Orthorhombic LiHTe from first principles

This crystal was modelled from LiHS (Pmc21) by replacing S by Te.

We optimised the atoms and lattice with plane-wave PBE in VASP, keeping the symmetry. We then ran the hybrid HSE06@PBE (GPAW) on the result. For comparison we relaxed it with the machine-learned potential SevenNet-0.

Computing times, on virtual CPUs of a shared server
Method | k-points | One run
PBE (VASP) | 4×6×3 | not given
HSE06@PBE (GPAW) | 2×3×2 | 65 s on 2 CPUs
SevenNet-0 | n/a | under 1 s on 1 CPU
One run is the wall time to compute the 12-atom cell from scratch, at fixed geometry with those k-points, plus any analysis of its bands, orbitals and charges, which differs between methods.

Spin-orbit coupling is left out of the properties listed below, though the crystal holds Te.

The crystal is orthorhombic (Pmc21). Its primitive cell in POSCAR format:
LiHTe
1.0
6.8681 0 0
0 4.5513 0
0 0 9.1021
H Li Te
4 4 4
Direct
0 0.9978 0.9437
0 0.0022 0.4437
0.5 0.8969 0.5012
0.5 0.1031 0.0012
0.25 0.5052 0.2459
0.75 0.5052 0.2459
0.75 0.4948 0.7459
0.25 0.4948 0.7459
0 0.9947 0.7591
0 0.0053 0.2591
0.5 0.5278 0.4969
0.5 0.4722 0.9969

Li has 4 Te at 2.85 to 2.86 Å.

At 0 K, PBE finds almost no stiffness against one strain.

Property | Method and value
Band gap (eV) | PBE gives 2.10, HSE06@PBE gives 2.90
Formation energy (eV/atom) | PBE gives −0.411, SevenNet-0 gives −0.430
Volume per atom (Å³) | PBE gives 23.71, SevenNet-0 gives 21.79
Bulk modulus (GPa) | SevenNet-0 gives 19
Harmonic-mean hole mass (m_e) | PBE gives 0.62

In PBE the gap is direct; the valence edge is mainly Te p; the conduction edge is mainly Te p, H s and Te s.